Relaxed structures: Sc3Cu

One point defect at a time was put into Sc3Cu: Sc vacancy (14-fold site); Sc interstitial; Cu interstitial. The perfect cell has 36 atoms. Its lattice was held, and the atoms relaxed.

Sc3Cu (Immm), relaxed in r2SCAN:
{"group": "Immm", "cell": {"a": 3.372, "b": 4.827, "c": 10.224}, "sites": [["Cu", "2c", 0, 0, 0.5], ["Sc", "2a", 0, 0, 0], ["Sc", "4j", 0, 0.5, 0.2078]]}

Sc3Cu (Immm), relaxed in PBEsol:
{"group": "Immm", "cell": {"a": 3.331, "b": 4.764, "c": 10.094}, "sites": [["Cu", "2c", 0, 0, 0.5], ["Sc", "2a", 0, 0, 0], ["Sc", "4j", 0, 0.5, 0.2103]]}

A neutral Sc vacancy (14-fold site) in Sc3Cu (Immm), 36-atom cell, relaxed in r2SCAN:
{"group": "Immm", "cell": {"a": 10.117, "b": 10.224, "c": 14.48}, "sites": [["Cu", "2d", 0, 0.5, 0], ["Cu", "4f", 0.1637, 0, 0.5], ["Cu", "4j", 0, 0.5, 0.3442], ["Cu", "8m", 0.1991, 0, 0.1817], ["Sc", "4e", 0.1725, 0.5, 0.5], ["Sc", "4h", 0, 0.2168, 0.5], ["Sc", "4i", 0, 0, 0.3369], ["Sc", "8l", 0, 0.1695, 0.1496], ["Sc", "8m", 0.1598, 0.5, 0.1621], ["Sc", "8n", 0.1719, 0.2933, 0], ["Sc", "16o", 0.1577, 0.2837, 0.3265]]}

A neutral Sc vacancy (14-fold site) in Sc3Cu (Immm), 36-atom cell, relaxed in PBEsol:
{"group": "Immm", "cell": {"a": 9.993, "b": 10.094, "c": 14.291}, "sites": [["Cu", "2d", 0, 0.5, 0], ["Cu", "4f", 0.1662, 0, 0.5], ["Cu", "4j", 0, 0.5, 0.3433], ["Cu", "8m", 0.2005, 0, 0.1814], ["Sc", "4e", 0.1715, 0.5, 0.5], ["Sc", "4h", 0, 0.2171, 0.5], ["Sc", "4i", 0, 0, 0.3375], ["Sc", "8l", 0, 0.1707, 0.1515], ["Sc", "8m", 0.1597, 0.5, 0.1619], ["Sc", "8n", 0.1721, 0.2892, 0], ["Sc", "16o", 0.1576, 0.281, 0.3269]]}

A neutral Sc interstitial in Sc3Cu (Immm), 36-atom cell, relaxed in r2SCAN:
{"group": "Imm2", "cell": {"a": 10.117, "b": 10.224, "c": 14.48}, "sites": [["Cu", "2a", 0, 0, 0.3372], ["Cu", "2a", 0, 0, 0.6048], ["Cu", "2a", 0, 0, 0.9717], ["Cu", "4c", 0.1479, 0.5, 0.5211], ["Cu", "4c", 0.1588, 0.5, 0.8299], ["Cu", "4c", 0.1843, 0.5, 0.1725], ["Sc", "2a", 0, 0, 0.7743], ["Sc", "2b", 0, 0.5, 0.3389], ["Sc", "2b", 0, 0.5, 0.6753], ["Sc", "2b", 0, 0.5, 0.9998], ["Sc", "4c", 0.1641, 0, 0.1674], ["Sc", "4c", 0.186, 0, 0.4905], ["Sc", "4c", 0.2317, 0, 0.8548], ["Sc", "4d", 0, 0.2805, 0.4926], ["Sc", "4d", 0, 0.2885, 0.8434], ["Sc", "4d", 0, 0.3063, 0.1693], ["Sc", "8e", 0.1639, 0.2103, 0.667], ["Sc", "8e", 0.1686, 0.2029, 0.0058], ["Sc", "8e", 0.1696, 0.2037, 0.3286]]}

A neutral Sc interstitial in Sc3Cu (Immm), 36-atom cell, relaxed in PBEsol:
{"group": "Imm2", "cell": {"a": 9.993, "b": 10.094, "c": 14.291}, "sites": [["Cu", "2a", 0, 0, 0.3348], ["Cu", "2a", 0, 0, 0.6046], ["Cu", "2a", 0, 0, 0.9739], ["Cu", "4c", 0.1481, 0.5, 0.5205], ["Cu", "4c", 0.1603, 0.5, 0.8294], ["Cu", "4c", 0.1798, 0.5, 0.1697], ["Sc", "2a", 0, 0, 0.7753], ["Sc", "2b", 0, 0.5, 0.0021], ["Sc", "2b", 0, 0.5, 0.3385], ["Sc", "2b", 0, 0.5, 0.6747], ["Sc", "4c", 0.1645, 0, 0.1671], ["Sc", "4c", 0.1865, 0, 0.49], ["Sc", "4c", 0.231, 0, 0.854], ["Sc", "4d", 0, 0.278, 0.495], ["Sc", "4d", 0, 0.2886, 0.8422], ["Sc", "4d", 0, 0.2995, 0.1693], ["Sc", "8e", 0.1642, 0.211, 0.6682], ["Sc", "8e", 0.1686, 0.2062, 0.3299], ["Sc", "8e", 0.1691, 0.2066, 0.005]]}

A neutral Cu interstitial in Sc3Cu (Immm), 36-atom cell, relaxed in r2SCAN:
{"group": "Imm2", "cell": {"a": 10.117, "b": 14.48, "c": 10.224}, "sites": [["Cu", "2a", 0, 0, 0.838], ["Cu", "2b", 0, 0.5, 0.7097], ["Cu", "4c", 0.1923, 0.5, 0.3195], ["Cu", "4d", 0, 0.3416, 0.8483], ["Cu", "8e", 0.1679, 0.1668, 0.3316], ["Sc", "2a", 0, 0, 0.3306], ["Sc", "2b", 0, 0.5, 0.1275], ["Sc", "2b", 0, 0.5, 0.4751], ["Sc", "4c", 0.1595, 0, 0.6226], ["Sc", "4c", 0.1663, 0, 0.0439], ["Sc", "4c", 0.1942, 0.5, 0.8546], ["Sc", "4d", 0, 0.1639, 0.1248], ["Sc", "4d", 0, 0.1675, 0.5399], ["Sc", "4d", 0, 0.3228, 0.3295], ["Sc", "8e", 0.1583, 0.341, 0.6303], ["Sc", "8e", 0.1644, 0.1681, 0.8352], ["Sc", "8e", 0.1712, 0.3299, 0.05]]}

A neutral Cu interstitial in Sc3Cu (Immm), 36-atom cell, relaxed in PBEsol:
{"group": "Imm2", "cell": {"a": 9.993, "b": 14.291, "c": 10.094}, "sites": [["Cu", "2a", 0, 0, 0.8384], ["Cu", "2b", 0, 0.5, 0.7057], ["Cu", "4c", 0.1989, 0.5, 0.3204], ["Cu", "4d", 0, 0.341, 0.8477], ["Cu", "8e", 0.1691, 0.1661, 0.332], ["Sc", "2a", 0, 0, 0.3308], ["Sc", "2b", 0, 0.5, 0.1304], ["Sc", "2b", 0, 0.5, 0.4694], ["Sc", "4c", 0.1579, 0, 0.6187], ["Sc", "4c", 0.1648, 0, 0.0479], ["Sc", "4c", 0.1916, 0.5, 0.8559], ["Sc", "4d", 0, 0.1646, 0.1226], ["Sc", "4d", 0, 0.1682, 0.5429], ["Sc", "4d", 0, 0.3209, 0.33], ["Sc", "8e", 0.1582, 0.3415, 0.6264], ["Sc", "8e", 0.1633, 0.1687, 0.8356], ["Sc", "8e", 0.1709, 0.3307, 0.0531]]}
